Relaxed structures: CaNb2Ir2

In CaNb2Ir2, every Nb atom was replaced by Ti, Ge or Hf. Each began in the structure of CaNb2Ir2, and the atoms and the lattice relaxed within its symmetry.

CaNb2Ir2 (I4/mmm), relaxed in optB88-vdW (VASP):
{"group": "I4/mmm", "cell": {"a": 4.475, "c": 10.448}, "sites": [["Ca", "2a", 0, 0, 0], ["Ir", "4e", 0, 0, 0.3753], ["Nb", "4d", 0, 0.5, 0.25]]}

CaNb2Ir2 (I4/mmm), relaxed in rSCAN (VASP):
{"group": "I4/mmm", "cell": {"a": 4.457, "c": 10.376}, "sites": [["Ca", "2a", 0, 0, 0], ["Ir", "4e", 0, 0, 0.3747], ["Nb", "4d", 0, 0.5, 0.25]]}

CaNb2Ir2 (I4/mmm), relaxed in r2SCAN-L (VASP):
{"group": "I4/mmm", "cell": {"a": 4.463, "c": 10.443}, "sites": [["Ca", "2a", 0, 0, 0], ["Ir", "4e", 0, 0, 0.3748], ["Nb", "4d", 0, 0.5, 0.25]]}

CaNb2Ir2 (I4/mmm), relaxed in LDA (SIESTA):
{"group": "I4/mmm", "cell": {"a": 4.4, "c": 10.21}, "sites": [["Ca", "2a", 0, 0, 0], ["Ir", "4e", 0, 0, 0.3747], ["Nb", "4d", 0, 0.5, 0.25]]}

CaTi2Ir2 (I4/mmm), relaxed in optB88-vdW (VASP):
{"group": "I4/mmm", "cell": {"a": 4.227, "c": 10.912}, "sites": [["Ca", "2a", 0, 0, 0], ["Ir", "4e", 0, 0, 0.3795], ["Ti", "4d", 0, 0.5, 0.25]]}

CaTi2Ir2 (I4/mmm), relaxed in rSCAN (VASP):
{"group": "I4/mmm", "cell": {"a": 4.226, "c": 10.861}, "sites": [["Ca", "2a", 0, 0, 0], ["Ir", "4e", 0, 0, 0.3799], ["Ti", "4d", 0, 0.5, 0.25]]}

CaTi2Ir2 (I4/mmm), relaxed in r2SCAN-L (VASP):
{"group": "I4/mmm", "cell": {"a": 4.232, "c": 10.91}, "sites": [["Ca", "2a", 0, 0, 0], ["Ir", "4e", 0, 0, 0.3798], ["Ti", "4d", 0, 0.5, 0.25]]}

CaTi2Ir2 (I4/mmm), relaxed in HSE06 (our DFT code):
{"group": "I4/mmm", "cell": {"a": 4.214, "c": 10.854}, "sites": [["Ca", "2a", 0, 0, 0], ["Ir", "4e", 0, 0, 0.38], ["Ti", "4d", 0, 0.5, 0.25]]}

CaTi2Ir2 (I4/mmm), relaxed in HISS (our DFT code):
{"group": "I4/mmm", "cell": {"a": 4.205, "c": 10.841}, "sites": [["Ca", "2a", 0, 0, 0], ["Ir", "4e", 0, 0, 0.3803], ["Ti", "4d", 0, 0.5, 0.25]]}

CaGe2Ir2 (I4/mmm), relaxed in r2SCAN (our DFT code):
{"group": "I4/mmm", "cell": {"a": 4.285, "c": 10.078}, "sites": [["Ca", "2a", 0, 0, 0], ["Ge", "4d", 0, 0.5, 0.25], ["Ir", "4e", 0, 0, 0.373]]}

CaGe2Ir2 (I4/mmm), relaxed in PBEsol (our DFT code):
{"group": "I4/mmm", "cell": {"a": 4.258, "c": 10.082}, "sites": [["Ca", "2a", 0, 0, 0], ["Ge", "4d", 0, 0.5, 0.25], ["Ir", "4e", 0, 0, 0.3741]]}

CaGe2Ir2 (I4/mmm), relaxed in optB88-vdW (VASP):
{"group": "I4/mmm", "cell": {"a": 4.322, "c": 10.222}, "sites": [["Ca", "2a", 0, 0, 0], ["Ge", "4d", 0, 0.5, 0.25], ["Ir", "4e", 0, 0, 0.3741]]}

CaGe2Ir2 (I4/mmm), relaxed in rSCAN (VASP):
{"group": "I4/mmm", "cell": {"a": 4.287, "c": 10.11}, "sites": [["Ca", "2a", 0, 0, 0], ["Ge", "4d", 0, 0.5, 0.25], ["Ir", "4e", 0, 0, 0.3729]]}

CaGe2Ir2 (I4/mmm), relaxed in r2SCAN-L (VASP):
{"group": "I4/mmm", "cell": {"a": 4.316, "c": 10.133}, "sites": [["Ca", "2a", 0, 0, 0], ["Ge", "4d", 0, 0.5, 0.25], ["Ir", "4e", 0, 0, 0.3727]]}

CaGe2Ir2 (I4/mmm), relaxed in HSE06 (our DFT code):
{"group": "I4/mmm", "cell": {"a": 4.27, "c": 10.107}, "sites": [["Ca", "2a", 0, 0, 0], ["Ge", "4d", 0, 0.5, 0.25], ["Ir", "4e", 0, 0, 0.3725]]}

CaGe2Ir2 (I4/mmm), relaxed in HISS (our DFT code):
{"group": "I4/mmm", "cell": {"a": 4.257, "c": 10.071}, "sites": [["Ca", "2a", 0, 0, 0], ["Ge", "4d", 0, 0.5, 0.25], ["Ir", "4e", 0, 0, 0.372]]}

CaHf2Ir2 (I4/mmm), relaxed in optB88-vdW (VASP):
{"group": "I4/mmm", "cell": {"a": 4.442, "c": 11.192}, "sites": [["Ca", "2a", 0, 0, 0], ["Hf", "4d", 0, 0.5, 0.25], ["Ir", "4e", 0, 0, 0.3828]]}

CaHf2Ir2 (I4/mmm), relaxed in rSCAN (VASP):
{"group": "I4/mmm", "cell": {"a": 4.435, "c": 11.121}, "sites": [["Ca", "2a", 0, 0, 0], ["Hf", "4d", 0, 0.5, 0.25], ["Ir", "4e", 0, 0, 0.383]]}

CaHf2Ir2 (I4/mmm), relaxed in r2SCAN-L (VASP):
{"group": "I4/mmm", "cell": {"a": 4.445, "c": 11.181}, "sites": [["Ca", "2a", 0, 0, 0], ["Hf", "4d", 0, 0.5, 0.25], ["Ir", "4e", 0, 0, 0.383]]}

CaHf2Ir2 (I4/mmm), relaxed in HISS (our DFT code):
{"group": "I4/mmm", "cell": {"a": 4.438, "c": 11.142}, "sites": [["Ca", "2a", 0, 0, 0], ["Hf", "4d", 0, 0.5, 0.25], ["Ir", "4e", 0, 0, 0.3844]]}

CaHf2Ir2 (I4/mmm), relaxed in LDA (SIESTA):
{"group": "I4/mmm", "cell": {"a": 4.36, "c": 10.965}, "sites": [["Ca", "2a", 0, 0, 0], ["Hf", "4d", 0, 0.5, 0.25], ["Ir", "4e", 0, 0, 0.3831]]}

CaHf2Ir2 (I4/mmm), held on the lattice of CaNb2Ir2, relaxed in r2SCAN (our DFT code):
{"group": "I4/mmm", "cell": {"a": 4.459, "c": 10.36}, "sites": [["Ca", "2a", 0, 0, 0], ["Hf", "4d", 0, 0.5, 0.25], ["Ir", "4e", 0, 0, 0.3817]]}

CaHf2Ir2 (I4/mmm), held on the lattice of CaNb2Ir2, relaxed in PBEsol (our DFT code):
{"group": "I4/mmm", "cell": {"a": 4.429, "c": 10.301}, "sites": [["Ca", "2a", 0, 0, 0], ["Hf", "4d", 0, 0.5, 0.25], ["Ir", "4e", 0, 0, 0.3815]]}

CaHf2Ir2 (I4/mmm), held on the lattice of CaNb2Ir2, relaxed in optB88-vdW (VASP):
{"group": "I4/mmm", "cell": {"a": 4.475, "c": 10.447}, "sites": [["Ca", "2a", 0, 0, 0], ["Hf", "4d", 0, 0.5, 0.25], ["Ir", "4e", 0, 0, 0.3811]]}

CaHf2Ir2 (I4/mmm), held on the lattice of CaNb2Ir2, relaxed in rSCAN (VASP):
{"group": "I4/mmm", "cell": {"a": 4.457, "c": 10.376}, "sites": [["Ca", "2a", 0, 0, 0], ["Hf", "4d", 0, 0.5, 0.25], ["Ir", "4e", 0, 0, 0.3814]]}

CaHf2Ir2 (I4/mmm), held on the lattice of CaNb2Ir2, relaxed in r2SCAN-L (VASP):
{"group": "I4/mmm", "cell": {"a": 4.463, "c": 10.444}, "sites": [["Ca", "2a", 0, 0, 0], ["Hf", "4d", 0, 0.5, 0.25], ["Ir", "4e", 0, 0, 0.3816]]}

CaHf2Ir2 (I4/mmm), held on the lattice of CaNb2Ir2, relaxed in HSE06 (our DFT code):
{"group": "I4/mmm", "cell": {"a": 4.435, "c": 10.364}, "sites": [["Ca", "2a", 0, 0, 0], ["Hf", "4d", 0, 0.5, 0.25], ["Ir", "4e", 0, 0, 0.3823]]}

CaHf2Ir2 (I4/mmm), held on the lattice of CaNb2Ir2, relaxed in HISS (our DFT code):
{"group": "I4/mmm", "cell": {"a": 4.426, "c": 10.34}, "sites": [["Ca", "2a", 0, 0, 0], ["Hf", "4d", 0, 0.5, 0.25], ["Ir", "4e", 0, 0, 0.3827]]}
